Relaxed structures: RbCr5S8

Biaxial strain was applied to RbCr5S8 in the (001) plane. Positive strain is tensile. The atoms and the rest of the lattice relaxed, so that the only stress is the imposed one.

RbCr5S8 (C2/m), spin-polarized, relaxed in r2SCAN (VASP):
{"group": "C2/m", "cell": {"a": 18.011, "b": 3.498, "c": 8.769, "beta": 105.21}, "sites": [["Cr", "2c", 0, 0, 0.5], ["Cr", "4i", 0.1588, 0.5, 0.4748], ["Cr", "4i", 0.2046, 0.5, 0.835], ["Rb", "2b", 0, 0.5, 0], ["S", "4i", 0.0769, 0.5, 0.648], ["S", "4i", 0.0857, 0, 0.3303], ["S", "4i", 0.1717, 0, 0.9863], ["S", "4i", 0.2381, 0, 0.6563]]}

RbCr5S8 (C2/m), +0.5% biaxial strain in the (001) plane, spin-polarized, relaxed in r2SCAN (VASP):
{"group": "C2/m", "cell": {"a": 18.103, "b": 3.516, "c": 8.745, "beta": 105.35}, "sites": [["Cr", "2c", 0, 0, 0.5], ["Cr", "4i", 0.1588, 0.5, 0.4741], ["Cr", "4i", 0.2045, 0.5, 0.8349], ["Rb", "2b", 0, 0.5, 0], ["S", "4i", 0.077, 0.5, 0.6474], ["S", "4i", 0.0856, 0, 0.3302], ["S", "4i", 0.1721, 0, 0.9862], ["S", "4i", 0.2379, 0, 0.6558]]}

RbCr5S8 (C2/m), +0.5% biaxial strain in the (001) plane, spin-polarized, relaxed in PBEsol (Quantum ESPRESSO):
{"group": "C2/m", "cell": {"a": 17.836, "b": 3.47, "c": 8.553, "beta": 105.2}, "sites": [["Cr", "2c", 0, 0, 0.5], ["Cr", "4i", 0.1589, 0.5, 0.4737], ["Cr", "4i", 0.2037, 0.5, 0.8342], ["Rb", "2b", 0, 0.5, 0], ["S", "4i", 0.0766, 0.5, 0.6491], ["S", "4i", 0.0861, 0, 0.3294], ["S", "4i", 0.1722, 0, 0.9877], ["S", "4i", 0.2379, 0, 0.6564]]}

RbCr5S8 (C2/m), +1% biaxial strain in the (001) plane, spin-polarized, relaxed in r2SCAN (VASP):
{"group": "C2/m", "cell": {"a": 18.193, "b": 3.534, "c": 8.722, "beta": 105.48}, "sites": [["Cr", "2c", 0, 0, 0.5], ["Cr", "4i", 0.1587, 0.5, 0.4735], ["Cr", "4i", 0.2044, 0.5, 0.8348], ["Rb", "2b", 0, 0.5, 0], ["S", "4i", 0.0771, 0.5, 0.6468], ["S", "4i", 0.0855, 0, 0.33], ["S", "4i", 0.1726, 0, 0.9861], ["S", "4i", 0.2376, 0, 0.6553]]}

RbCr5S8 (C2/m), +1% biaxial strain in the (001) plane, spin-polarized, relaxed in PBEsol (Quantum ESPRESSO):
{"group": "C2/m", "cell": {"a": 17.925, "b": 3.487, "c": 8.526, "beta": 105.34}, "sites": [["Cr", "2c", 0, 0, 0.5], ["Cr", "4i", 0.1588, 0.5, 0.4729], ["Cr", "4i", 0.2036, 0.5, 0.8341], ["Rb", "2b", 0, 0.5, 0], ["S", "4i", 0.0768, 0.5, 0.6484], ["S", "4i", 0.086, 0, 0.3292], ["S", "4i", 0.1726, 0, 0.9876], ["S", "4i", 0.2376, 0, 0.6558]]}

RbCr5S8 (C2/m), +1.5% biaxial strain in the (001) plane, spin-polarized, relaxed in r2SCAN (VASP):
{"group": "C2/m", "cell": {"a": 18.284, "b": 3.551, "c": 8.699, "beta": 105.6}, "sites": [["Cr", "2c", 0, 0, 0.5], ["Cr", "4i", 0.1586, 0.5, 0.4729], ["Cr", "4i", 0.2044, 0.5, 0.8347], ["Rb", "2b", 0, 0.5, 0], ["S", "4i", 0.0772, 0.5, 0.6462], ["S", "4i", 0.0854, 0, 0.3299], ["S", "4i", 0.173, 0, 0.986], ["S", "4i", 0.2374, 0, 0.6548]]}

RbCr5S8 (C2/m), +1.5% biaxial strain in the (001) plane, spin-polarized, relaxed in PBEsol (Quantum ESPRESSO):
{"group": "C2/m", "cell": {"a": 18.014, "b": 3.505, "c": 8.501, "beta": 105.48}, "sites": [["Cr", "2c", 0, 0, 0.5], ["Cr", "4i", 0.1587, 0.5, 0.4722], ["Cr", "4i", 0.2035, 0.5, 0.834], ["Rb", "2b", 0, 0.5, 0], ["S", "4i", 0.0769, 0.5, 0.6477], ["S", "4i", 0.0859, 0, 0.3291], ["S", "4i", 0.173, 0, 0.9875], ["S", "4i", 0.2374, 0, 0.6553]]}

RbCr5S8 (C2/m), +1.5% biaxial strain in the (001) plane, other dimensions held, spin-polarized, relaxed in r2SCAN (VASP):
{"group": "C2/m", "cell": {"a": 18.284, "b": 3.551, "c": 8.778, "beta": 105.44}, "sites": [["Cr", "2c", 0, 0, 0.5], ["Cr", "4i", 0.1587, 0.5, 0.4739], ["Cr", "4i", 0.2046, 0.5, 0.8345], ["Rb", "2b", 0, 0.5, 0], ["S", "4i", 0.0773, 0.5, 0.6457], ["S", "4i", 0.0858, 0, 0.3317], ["S", "4i", 0.1732, 0, 0.9851], ["S", "4i", 0.2375, 0, 0.6548]]}

RbCr5S8 (C2/m), +1.5% biaxial strain in the (001) plane, other dimensions held, spin-polarized, relaxed in PBEsol (Quantum ESPRESSO):
{"group": "C2/m", "cell": {"a": 18.014, "b": 3.505, "c": 8.589, "beta": 105.27}, "sites": [["Cr", "2c", 0, 0, 0.5], ["Cr", "4i", 0.1589, 0.5, 0.4734], ["Cr", "4i", 0.2038, 0.5, 0.8336], ["Rb", "2b", 0, 0.5, 0], ["S", "4i", 0.0769, 0.5, 0.6471], ["S", "4i", 0.0863, 0, 0.3312], ["S", "4i", 0.1734, 0, 0.9864], ["S", "4i", 0.2375, 0, 0.6552]]}
